Relaxed structures: LaYNb2O8

One point defect at a time was put into LaYNb2O8: Y-on-Nb antisite (site 1 of 2); Y interstitial. The perfect cell has 24 atoms. Its lattice was held, and the atoms relaxed.

A neutral Y-on-Nb antisite (site 1 of 2) in LaYNb2O8 (C2), 24-atom cell, spin-polarized, relaxed in PBEsol (VASP):
24
Lattice="-0.2358 -5.5739 -3.8756 -0.2358 5.5739 -3.8756 7.1119 0 -0.0106" pbc="T T T"
O -0.179 -0.385 -5.997
O 6.363 2.268 -6.025
O 3.109 -0.115 -5.778
Nb 4.88 1.171 -5.834
Y 1.377 1.42 -5.79
O 3.541 2.459 -5.615
O 1.131 3.233 -4.308
O 4.882 -2.607 -4.245
O 5.15 0.384 -4.108
O 1.473 -5.231 -4.049
La -0.236 -1.53 -3.876
Y 3.32 -1.168 -3.881
La 3.32 4.204 -3.881
Nb -0.236 4.448 -3.876
O 5.167 -5.231 -3.713
O 1.49 0.384 -3.654
O 1.758 -2.607 -3.517
O 5.509 3.233 -3.454
O 3.099 2.459 -2.147
O 3.531 -0.115 -1.983
Y 5.263 1.42 -1.972
Nb 1.76 1.171 -1.928
O 6.819 -0.385 -1.765
O 0.277 2.268 -1.737

A neutral Y interstitial in LaYNb2O8 (C2), 24-atom cell, spin-polarized, relaxed in PBEsol (VASP):
25
Lattice="-0.2358 -5.5739 -3.8756 -0.2358 5.5739 -3.8756 7.1119 0 -0.0106" pbc="T T T"
O 6.351 2.281 -5.974
O 6.676 -0.338 -5.882
Y 1.424 -1.584 -5.816
O 3.284 -0.338 -5.76
Nb 4.98 0.967 -5.821
Y 1.424 1.676 -5.816
O 3.61 2.281 -5.669
O 0.105 -3.318 -5.426
O 4.573 -2.397 -4.389
O 1.241 3.31 -4.237
La 3.599 4.044 -4.134
O 1.531 -5.274 -3.886
Nb 3.375 -1.061 -3.853
O 1.554 0.3 -3.871
O 5.041 0.377 -3.948
Nb 6.822 4.513 -3.914
O 5.156 -5.197 -3.819
La 6.597 -1.53 -3.633
O 1.843 -2.264 -3.52
O 5.623 3.177 -3.378
O 2.98 2.256 -2.331
O 3.428 -0.2 -2.062
Nb 1.66 0.88 -1.94
Y 5.216 1.519 -1.946
O -0.108 -0.2 -1.819
